Orthorhombic HfZrNi2Al2 from first principles

The starting structure is that of ZrNiAl (P-62m), with half of the Zr replaced by Hf in one ordered arrangement.

How was it computed?
We optimised the atoms and lattice with plane-wave PBEsol in VASP, keeping the symmetry. For comparison we relaxed it with the machine-learned potential PET-OMat-S.

Computing times, on virtual CPUs of a shared server
Method | k-points | One run
PBEsol (VASP) | 5×6×6 | 4.3 min on 8 CPUs
PET-OMat-S | n/a | under 1 s on 1 CPU
One run is the wall time to compute the 18-atom cell from scratch, at fixed geometry with those k-points, plus any analysis of its bands, orbitals and charges, which differs between methods.

The density of states is a broadened average over interpolated bands, and can be 20% or more from the value at the Fermi level itself. The properties listed below are for a state with no moment on Ni. The k-mesh alone can make changes of about 3% in the density of states, so its trend here is hardly resolved.

Where are the atoms?
data_HfZrNi2Al2
_symmetry_space_group_name_H-M 'Amm2'
_symmetry_Int_Tables_number 38
_cell_length_a 6.86
_cell_length_b 11.828
_cell_length_c 6.829
_cell_angle_alpha 90
_cell_angle_beta 90
_cell_angle_gamma 90
loop_
_atom_site_label
_atom_site_fract_x
_atom_site_fract_y
_atom_site_fract_z
Al1 0.2479 0.3748 0.3749
Al2 0.2525 0 0.2503
Ni1 0.5 0 0.9957
Ni2 0.2465 0.3333 0
Ni3 0 0 0.004
Zr1 0.5 0.2051 0.2048
Zr2 0 0 0.5899
Hf1 0.5 0 0.5928
Hf2 0 0.2035 0.2038

What is known of its stability?
At 0 K, PET-OMat-S finds it unstable, with imaginary vibration at the zone centre (down to 40i cm⁻¹).

What does the calculation predict?
Method | Formation energy (eV/atom) | Volume per atom (Å³) | Density of states within 0.4 eV of E_F (states/eV per atom)
PBEsol | −0.662 | 15.39 | 0.52
PET-OMat-S | −0.648 | 15.81 | n/a

It has no band gap in PBEsol.